Relaxed structures: MoTe2

A uniaxial stress strained MoTe2 along [0001]. Positive strain is tensile. The atoms and the rest of the lattice relaxed, so that the only stress is the imposed one.

MoTe2 (P63/mmc), relaxed in r2SCAN+rVV10+SOC:
{"group": "P6_3/mmc", "cell": {"a": 3.543, "c": 14.172}, "sites": [["Mo", "2c", "1/3", "2/3", 0.25], ["Te", "4f", "1/3", "2/3", 0.6234]]}

MoTe2 (P63/mmc), -1% uniaxial strain along [0001], relaxed in r2SCAN+rVV10:
{"group": "P6_3/mmc", "cell": {"a": 3.545, "c": 14.031}, "sites": [["Mo", "2c", "1/3", "2/3", 0.25], ["Te", "4f", "1/3", "2/3", 0.6223]]}

MoTe2 (P63/mmc), -1% uniaxial strain along [0001], relaxed in rVV10:
{"group": "P6_3/mmc", "cell": {"a": 3.602, "c": 14.079}, "sites": [["Mo", "2c", "1/3", "2/3", 0.25], ["Te", "4f", "1/3", "2/3", 0.6207]]}

MoTe2 (P63/mmc), +1% uniaxial strain along [0001], relaxed in r2SCAN+rVV10:
{"group": "P6_3/mmc", "cell": {"a": 3.54, "c": 14.314}, "sites": [["Mo", "2c", "1/3", "2/3", 0.25], ["Te", "4f", "1/3", "2/3", 0.6245]]}

MoTe2 (P63/mmc), +1% uniaxial strain along [0001], relaxed in rVV10:
{"group": "P6_3/mmc", "cell": {"a": 3.595, "c": 14.364}, "sites": [["Mo", "2c", "1/3", "2/3", 0.25], ["Te", "4f", "1/3", "2/3", 0.6227]]}

MoTe2 (P63/mmc), +1% uniaxial strain along [0001], relaxed in r2SCAN+rVV10+SOC:
{"group": "P6_3/mmc", "cell": {"a": 3.541, "c": 14.313}, "sites": [["Mo", "2c", "1/3", "2/3", 0.25], ["Te", "4f", "1/3", "2/3", 0.6244]]}

MoTe2 (P63/mmc), +2% uniaxial strain along [0001], relaxed in r2SCAN+rVV10:
{"group": "P6_3/mmc", "cell": {"a": 3.538, "c": 14.456}, "sites": [["Mo", "2c", "1/3", "2/3", 0.25], ["Te", "4f", "1/3", "2/3", 0.6256]]}

MoTe2 (P63/mmc), +2% uniaxial strain along [0001], relaxed in rVV10:
{"group": "P6_3/mmc", "cell": {"a": 3.593, "c": 14.506}, "sites": [["Mo", "2c", "1/3", "2/3", 0.25], ["Te", "4f", "1/3", "2/3", 0.6238]]}

MoTe2 (P63/mmc), +2% uniaxial strain along [0001], other dimensions held, relaxed in r2SCAN+rVV10:
{"group": "P6_3/mmc", "cell": {"a": 3.542, "c": 14.456}, "sites": [["Mo", "2c", "1/3", "2/3", 0.25], ["Te", "4f", "1/3", "2/3", 0.6257]]}

MoTe2 (P63/mmc), +2% uniaxial strain along [0001], other dimensions held, relaxed in rVV10:
{"group": "P6_3/mmc", "cell": {"a": 3.599, "c": 14.506}, "sites": [["Mo", "2c", "1/3", "2/3", 0.25], ["Te", "4f", "1/3", "2/3", 0.6239]]}
